Tetragonal Au9InSnSb from first principles

This crystal was derived from Ag9InSnSb (P4mm; itself made from Ag3In by substitution) by replacing Ag by Au.

We optimised the atoms and lattice with plane-wave PBE in VASP, keeping the symmetry. For comparison we relaxed it with the machine-learned potential MACE-MPA-0.

Computing times, on virtual CPUs of a shared server
Method | k-points | One run
PBE (VASP) | 7×7×3 | 4.5 min on 1 CPU
r2SCAN (VASP) | 7×7×3 | 10 min on 2 CPUs
MACE-MPA-0 | n/a | under 1 s on 1 CPU
One run is the wall time to compute the 12-atom cell from scratch, at fixed geometry with those k-points, plus any analysis of its bands, orbitals and charges, which differs between methods.

A machine-learned potential finds that this structure, once disturbed, distorts and gains at least 24 meV per atom. The density of states is a broadened average over interpolated bands, and can be 20% or more from the value at the Fermi level itself.

The crystal is tetragonal (P4mm). Its primitive cell in POSCAR format:
Au9InSnSb
1.0
-2.9834 0 -2.9834
2.9834 0 -2.9834
0 -13.1608 0
Au In Sn Sb
9 1 1 1
Direct
0 0.5 0.8353
0.5 0.5 0.0069
0.5 0 0.8353
0 0.5 0.4937
0.5 0.5 0.657
0.5 0 0.4937
0 0.5 0.1713
0.5 0.5 0.3329
0.5 0 0.1713
0 0 0.3339
0 0 0.9981
0 0 0.6708

Formation energy (eV/atom): PBE gives −0.021, MACE-MPA-0 gives −0.028
Volume per atom (Å³): PBE gives 19.52, MACE-MPA-0 gives 19.56
Density of states within 0.4 eV of E_F (states/eV per atom): PBE gives 0.34

It has no band gap in PBE, and the states at the Fermi level are mainly Au d and Au s.

At 0 K, MACE-MPA-0 finds almost no stiffness against one strain.